Trigonal ZrW2Se8 from first principles

ZrW2Se8 was derived from HfMo2O8 (P-3m1) by replacing O by Se, then replacing Hf by Zr, then replacing Mo by W.

Method
We optimised the atoms and lattice with plane-wave r2SCAN+D3(BJ) in our DFT code, keeping the symmetry. We then ran the hybrid HSE06+D3(BJ) (our DFT code) on the result. For comparison we relaxed it with rVV10 (our DFT code).

Computing times, on virtual CPUs of a shared AMD EPYC server
Method | k-points | One run
r2SCAN+D3(BJ) (our DFT code) | 5×5×5 | 77 s on 1 CPU
r2SCAN+D3(BJ) (GPAW) | 5×5×5 | not given
rVV10 (our DFT code) | 5×5×5 | 53 s on 1 CPU
r2SCAN+rVV10 (VASP) | 5×5×5 | not given
mTASK (VASP) | 5×5×5 | not given
HSE06+D3(BJ) (our DFT code) | 3×3×3 | 53 s on 2 CPUs
HSEsol (VASP) | 3×3×3 | not given
One run is the wall time to compute the 11-atom cell from scratch, at fixed geometry with those k-points, plus any analysis of its bands, orbitals and charges, which differs between methods.

A machine-learned potential finds that this structure, once disturbed, distorts and gains at least 123 meV per atom. Spin-orbit coupling is left out of the properties listed below, though the crystal holds W.

Structure
The crystal is trigonal (P-3m1). Its primitive cell in POSCAR format:
ZrW2Se8
1.0
7.5751 0 0
-3.7875 6.5602 0
0 0 6.4011
Se W Zr
8 2 1
Direct
0.3333 0.6667 0.6901
0.6667 0.3333 0.3099
0.1616 0.8384 0.2471
0.8384 0.1616 0.7529
0.1616 0.3233 0.2471
0.8384 0.6767 0.7529
0.6767 0.8384 0.2471
0.3233 0.1616 0.7529
0.3333 0.6667 0.3391
0.6667 0.3333 0.6609
0 0 0

Properties
Band gap (eV): r2SCAN+D3(BJ) gives 0.59, HSE06+D3(BJ) gives 0.83, rVV10 gives 0.39
Formation energy (eV/atom): r2SCAN+D3(BJ) gives −0.345, rVV10 gives −0.235
Volume per atom (Å³): r2SCAN+D3(BJ) gives 28.92, rVV10 gives 29.56
Harmonic-mean hole mass (m_e): r2SCAN+D3(BJ) gives 0.57, rVV10 gives 0.53

In r2SCAN+D3(BJ) the gap is nearly direct; the valence edge is mainly Se p; the conduction edge is mainly W d and Zr d. LDA in the program VASP disagrees on the volume per atom, giving 26.84 Å³.

Stability
At 0 K, rVV10 finds it unstable, with imaginary vibration at the zone centre (down to 26i cm⁻¹).